Relaxed structures: BaEuCu2Se2F2

In BaEuCu2Se2F2, every Eu atom was replaced by Sr, Yb or Pb. Each began in the structure of BaEuCu2Se2F2, and the atoms and the lattice relaxed within its symmetry.

BaYbCu2Se2F2 (P4mm), held on the lattice of BaEuCu2Se2F2, relaxed in PBEsol (VASP) (doubtful: the pseudopotential, basis or grid may have caused an error):
{"group": "P4mm", "cell": {"a": 4.064, "c": 8.837}, "sites": [["Ba", "1a", 0, 0, 0.3352], ["Cu", "2c", 0, 0.5, 0.9825], ["F", "2c", 0, 0.5, 0.5319], ["Se", "1a", 0, 0, 0.8249], ["Se", "1b", 0.5, 0.5, 0.1574], ["Yb", "1b", 0.5, 0.5, 0.6536]]}
